Relaxed structures: TaIrSi

In TaIrSi, one Ta atom in 8 was replaced by V, Zr or W. All runs used one cell of 24 atoms, in which the atoms and the lattice relaxed.

TaIrSi (Pnma), relaxed in HSE12:
{"group": "Pnma", "cell": {"a": 6.39, "b": 3.768, "c": 7.235}, "sites": [["Ir", "4c", 0.1439, 0.25, 0.5654], ["Si", "4c", 0.2312, 0.75, 0.3761], ["Ta", "4c", 0.023, 0.25, 0.1716]]}

V substituting for Ta in TaIrSi (Pnma), 1 in 8, relaxed in r2SCAN:
24
Lattice="-6.3781 3.7746 0.0048 6.3781 3.7746 -0.0048 0.0055 -3.7746 -7.2552" pbc="T T T"
Ir -2.251 0.944 -6.768
Ir 4.123 0.944 -6.789
Si -4.661 0.944 -6.365
Si 1.723 0.944 -6.348
Ta -0.155 -0.928 -6.015
Ta -0.155 2.815 -6.015
Ta -3.336 2.828 -4.863
Ta 3.042 2.834 -4.868
Si -1.494 0.944 -4.48
Si 4.911 0.944 -4.539
Ir 0.93 0.944 -4.091
Ir 0.939 4.718 -4.107
Ir -0.923 -0.947 -3.156
Ir -0.923 2.834 -3.156
Si -4.875 2.803 -2.716
Si 1.503 2.859 -2.72
V -3.031 0.944 -2.389
Ta 3.347 0.944 -2.382
Ta 0.148 0.944 -1.264
Ta 0.148 4.718 -1.238
Si -1.734 2.814 -0.922
Si 4.644 2.848 -0.927
Ir -4.117 2.824 -0.47
Ir 2.261 2.838 -0.475

V substituting for Ta in TaIrSi (Pnma), 1 in 8, relaxed in PBEsol:
24
Lattice="-6.3419 3.7725 0.0061 6.3419 3.7725 -0.0061 0.007 -3.7725 -7.236" pbc="T T T"
Ir -2.235 0.943 -6.758
Ir 4.101 0.943 -6.783
Si -4.641 0.943 -6.344
Si 1.707 0.943 -6.329
Ta -0.156 -0.926 -5.992
Ta -0.156 2.812 -5.992
Ta -3.318 2.828 -4.857
Ta 3.024 2.83 -4.863
Si -1.497 0.943 -4.465
Si 4.878 0.943 -4.531
Ir 0.927 0.943 -4.072
Ir 0.937 4.716 -4.09
Ir -0.916 -0.947 -3.154
Ir -0.916 2.834 -3.154
Si -4.837 2.8 -2.707
Si 1.505 2.858 -2.713
V -3.01 0.943 -2.371
Ta 3.332 0.943 -2.371
Ta 0.149 0.943 -1.267
Ta 0.151 4.716 -1.241
Si -1.719 2.813 -0.922
Si 4.623 2.846 -0.928
Ir -4.096 2.822 -0.46
Ir 2.245 2.836 -0.466

V substituting for Ta in TaIrSi (Pnma), 1 in 8, relaxed in HSE06:
24
Lattice="-6.3759 3.7638 0.0035 6.3759 3.7638 -0.0035 0.004 -3.7638 -7.2267" pbc="T T T"
Ir 4.118 0.941 -6.756
Ir -2.257 0.941 -6.744
Si -4.659 0.941 -6.345
Si 1.724 0.941 -6.324
Ta -0.152 -0.927 -5.995
Ta -0.152 2.809 -5.995
Ta -3.331 2.815 -4.838
Ta 3.045 2.831 -4.841
Si -1.489 0.941 -4.468
Si 4.908 0.941 -4.516
Ir 0.923 0.941 -4.078
Ir 0.934 4.705 -4.088
Ir -0.92 -0.943 -3.148
Ir -0.92 2.825 -3.148
Si -4.876 2.793 -2.704
Si 1.5 2.852 -2.708
V -3.028 0.941 -2.376
Ta 3.338 0.941 -2.369
Ta 0.14 0.941 -1.262
Ta 0.141 4.705 -1.232
Si -1.737 2.803 -0.92
Si 4.639 2.842 -0.923
Ir -4.108 2.813 -0.469
Ir 2.268 2.833 -0.473

V substituting for Ta in TaIrSi (Pnma), 1 in 8, relaxed in HSE12:
24
Lattice="-6.3724 3.7573 0.0041 6.3724 3.7573 -0.0041 0.0047 -3.7573 -7.2144" pbc="T T T"
Ir -2.258 0.939 -6.732
Ir 4.116 0.939 -6.742
Si -4.654 0.939 -6.335
Si 1.725 0.939 -6.315
Ta -0.149 -0.926 -5.986
Ta -0.149 2.805 -5.986
Ta -3.327 2.812 -4.827
Ta 3.045 2.824 -4.832
Si -1.487 0.939 -4.462
Si 4.908 0.939 -4.506
Ir 0.918 0.939 -4.075
Ir 0.934 4.697 -4.082
Ir -0.917 -0.94 -3.142
Ir -0.917 2.819 -3.142
Si -4.875 2.789 -2.698
Si 1.497 2.847 -2.702
V -3.024 0.939 -2.372
Ta 3.334 0.939 -2.365
Ta 0.137 0.939 -1.26
Ta 0.136 4.697 -1.229
Si -1.738 2.798 -0.918
Si 4.635 2.838 -0.922
Ir -4.103 2.808 -0.47
Ir 2.269 2.828 -0.474

Zr substituting for Ta in TaIrSi (Pnma), 1 in 8, relaxed in r2SCAN:
24
Lattice="-6.4168 3.802 -0.0055 6.4168 3.802 0.0055 -0.0063 -3.802 -7.2904" pbc="T T T"
Ir -2.287 0.951 -6.821
Ir 4.149 0.951 -6.798
Si -4.692 0.951 -6.365
Si 1.721 0.951 -6.415
Ta -0.151 -0.953 -6.033
Ta -0.151 2.854 -6.033
Ta 3.052 2.818 -4.912
Ta -3.365 2.885 -4.918
Si -1.486 0.951 -4.576
Si 4.944 0.951 -4.537
Ir 0.915 0.951 -4.147
Ir 0.937 4.753 -4.104
Ir -0.936 -0.956 -3.177
Ir -0.936 2.857 -3.177
Si -4.953 2.88 -2.753
Si 1.463 2.823 -2.748
Zr -3.064 0.951 -2.362
Ta 3.348 0.951 -2.398
Ta 0.141 4.753 -1.261
Ta 0.161 0.951 -1.242
Si 4.705 2.838 -0.885
Si -1.712 2.865 -0.89
Ir 2.269 2.829 -0.462
Ir -4.148 2.874 -0.468

Zr substituting for Ta in TaIrSi (Pnma), 1 in 8, relaxed in PBEsol:
24
Lattice="-6.3822 3.7958 -0.0049 6.3822 3.7958 0.0049 -0.0055 -3.7958 -7.2713" pbc="T T T"
Ir -2.271 0.949 -6.811
Ir 4.128 0.949 -6.787
Si 1.706 0.949 -6.395
Si -4.673 0.949 -6.348
Ta -0.154 -0.951 -6.013
Ta -0.154 2.849 -6.013
Ta 3.034 2.817 -4.902
Ta -3.348 2.876 -4.907
Si -1.484 0.949 -4.563
Si 4.91 0.949 -4.528
Ir 0.913 0.949 -4.128
Ir 0.932 4.745 -4.088
Ir -0.931 -0.954 -3.177
Ir -0.931 2.852 -3.177
Si 1.464 2.821 -2.737
Si -4.918 2.873 -2.742
Zr -3.045 0.949 -2.354
Ta 3.335 0.949 -2.385
Ta 0.142 4.745 -1.262
Ta 0.162 0.949 -1.246
Si 4.684 2.836 -0.888
Si -1.699 2.857 -0.892
Ir 2.256 2.825 -0.454
Ir -4.126 2.868 -0.459

Zr substituting for Ta in TaIrSi (Pnma), 1 in 8, relaxed in HSE06:
24
Lattice="-6.4121 3.7922 -0.0045 6.4121 3.7922 0.0045 -0.0052 -3.7922 -7.2629" pbc="T T T"
Ir -2.289 0.948 -6.797
Ir 4.14 0.948 -6.774
Si 1.721 0.948 -6.39
Si -4.686 0.948 -6.344
Ta -0.147 -0.95 -6.011
Ta -0.147 2.846 -6.011
Ta 3.056 2.811 -4.894
Ta -3.357 2.877 -4.899
Si -1.485 0.948 -4.553
Si 4.944 0.948 -4.519
Ir 0.909 0.948 -4.129
Ir 0.933 4.74 -4.086
Ir -0.929 -0.954 -3.167
Ir -0.929 2.85 -3.167
Si 1.463 2.817 -2.74
Si -4.949 2.872 -2.744
Zr -3.066 0.948 -2.351
Ta 3.341 0.948 -2.392
Ta 0.139 4.74 -1.256
Ta 0.155 0.948 -1.237
Si 4.699 2.831 -0.882
Si -1.713 2.857 -0.886
Ir 2.273 2.824 -0.459
Ir -4.139 2.865 -0.464

Zr substituting for Ta in TaIrSi (Pnma), 1 in 8, relaxed in HSE12:
24
Lattice="-6.4085 3.7851 -0.0042 6.4085 3.7851 0.0042 -0.0048 -3.7851 -7.2513" pbc="T T T"
Ir -2.29 0.946 -6.786
Ir 4.136 0.946 -6.763
Si 1.721 0.946 -6.38
Si -4.682 0.946 -6.334
Ta -0.145 -0.948 -6.003
Ta -0.145 2.841 -6.003
Ta 3.056 2.806 -4.886
Ta -3.353 2.872 -4.89
Si -1.484 0.946 -4.546
Si 4.944 0.946 -4.512
Ir 0.907 0.946 -4.122
Ir 0.932 4.731 -4.079
Ir -0.927 -0.952 -3.162
Ir -0.927 2.845 -3.162
Si 1.46 2.811 -2.736
Si -4.948 2.867 -2.74
Ta 3.337 0.946 -2.39
Zr -3.067 0.946 -2.348
Ta 0.139 4.731 -1.253
Ta 0.154 0.946 -1.234
Si 4.696 2.826 -0.881
Si -1.712 2.852 -0.885
Ir 2.273 2.819 -0.459
Ir -4.135 2.859 -0.464

W substituting for Ta in TaIrSi (Pnma), 1 in 8, relaxed in r2SCAN:
24
Lattice="-6.3889 3.7733 0.0065 6.3889 3.7733 -0.0065 0.0075 -3.7733 -7.2647" pbc="T T T"
Ir -2.25 0.943 -6.773
Ir 4.116 0.943 -6.803
Si -4.665 0.943 -6.373
Si 1.718 0.943 -6.345
Ta -0.154 -0.94 -6.026
Ta -0.154 2.826 -6.026
Ta -3.342 2.817 -4.863
Ta 3.047 2.842 -4.869
Si 4.908 0.943 -4.55
Si -1.476 0.943 -4.502
Ir 0.941 0.943 -4.088
Ir 0.935 4.717 -4.124
Ir -0.917 -0.951 -3.157
Ir -0.917 2.838 -3.157
Si -4.894 2.811 -2.715
Si 1.495 2.849 -2.722
W -3.034 0.943 -2.428
Ta 3.362 0.943 -2.384
Ta 0.144 0.943 -1.252
Ta 0.164 4.717 -1.235
Si -1.73 2.824 -0.916
Si 4.659 2.836 -0.922
Ir -4.128 2.821 -0.468
Ir 2.261 2.839 -0.474

W substituting for Ta in TaIrSi (Pnma), 1 in 8, relaxed in PBEsol:
24
Lattice="-6.3541 3.7725 0.0057 6.3541 3.7725 -0.0057 0.0065 -3.7725 -7.2435" pbc="T T T"
Ir -2.238 0.943 -6.762
Ir 4.097 0.943 -6.794
Si -4.647 0.943 -6.353
Si 1.702 0.943 -6.326
Ta -0.155 -0.939 -6.001
Ta -0.155 2.826 -6.001
Ta -3.327 2.821 -4.857
Ta 3.027 2.838 -4.863
Si -1.48 0.943 -4.49
Si 4.874 0.943 -4.537
Ir 0.932 0.943 -4.07
Ir 0.931 4.716 -4.103
Ir -0.914 -0.951 -3.155
Ir -0.914 2.837 -3.155
Si -4.86 2.811 -2.709
Si 1.494 2.848 -2.715
W -3.015 0.943 -2.408
Ta 3.343 0.943 -2.371
Ta 0.145 0.943 -1.257
Ta 0.166 4.716 -1.238
Si -1.713 2.825 -0.913
Si 4.642 2.834 -0.919
Ir -4.107 2.821 -0.46
Ir 2.248 2.838 -0.466

W substituting for Ta in TaIrSi (Pnma), 1 in 8, relaxed in HSE06:
24
Lattice="-6.3852 3.762 0.0074 6.3852 3.762 -0.0074 0.0085 -3.762 -7.2403" pbc="T T T"
Ir -2.254 0.94 -6.751
Ir 4.108 0.94 -6.781
Si -4.66 0.94 -6.352
Si 1.72 0.94 -6.326
Ta -0.148 -0.937 -6.008
Ta -0.148 2.818 -6.008
Ta 3.049 2.837 -4.852
Ta -3.336 2.806 -4.844
Si -1.468 0.94 -4.49
Si 4.907 0.94 -4.536
Ir 0.941 0.94 -4.071
Ir 0.93 4.702 -4.109
Ir -0.912 -0.947 -3.147
Ir -0.912 2.828 -3.147
Si -4.894 2.801 -2.704
Si 1.491 2.842 -2.711
W -3.037 0.94 -2.426
Ta 3.359 0.94 -2.376
Ta 0.141 0.94 -1.246
Ta 0.159 4.702 -1.229
Si -1.731 2.814 -0.911
Si 4.655 2.828 -0.919
Ir -4.12 2.812 -0.466
Ir 2.265 2.831 -0.474

W substituting for Ta in TaIrSi (Pnma), 1 in 8, relaxed in HSE12:
24
Lattice="-6.381 3.754 0.0078 6.381 3.754 -0.0078 0.009 -3.754 -7.2298" pbc="T T T"
Ir 4.104 0.939 -6.771
Ir -2.255 0.939 -6.74
Si -4.656 0.939 -6.342
Si 1.72 0.939 -6.317
Ta -0.147 -0.935 -6.001
Ta -0.147 2.812 -6.001
Ta -3.333 2.8 -4.835
Ta 3.048 2.831 -4.843
Si -1.465 0.939 -4.485
Si 4.906 0.939 -4.53
Ir 0.939 0.939 -4.065
Ir 0.929 4.693 -4.103
Ir -0.91 -0.944 -3.142
Ir -0.91 2.821 -3.142
Si -4.893 2.795 -2.698
Si 1.488 2.836 -2.706
W -3.037 0.939 -2.425
Ta 3.357 0.939 -2.374
Ta 0.14 0.939 -1.242
Ta 0.157 4.693 -1.226
Si -1.73 2.808 -0.91
Si 4.651 2.823 -0.918
Ir -4.116 2.806 -0.466
Ir 2.265 2.825 -0.474
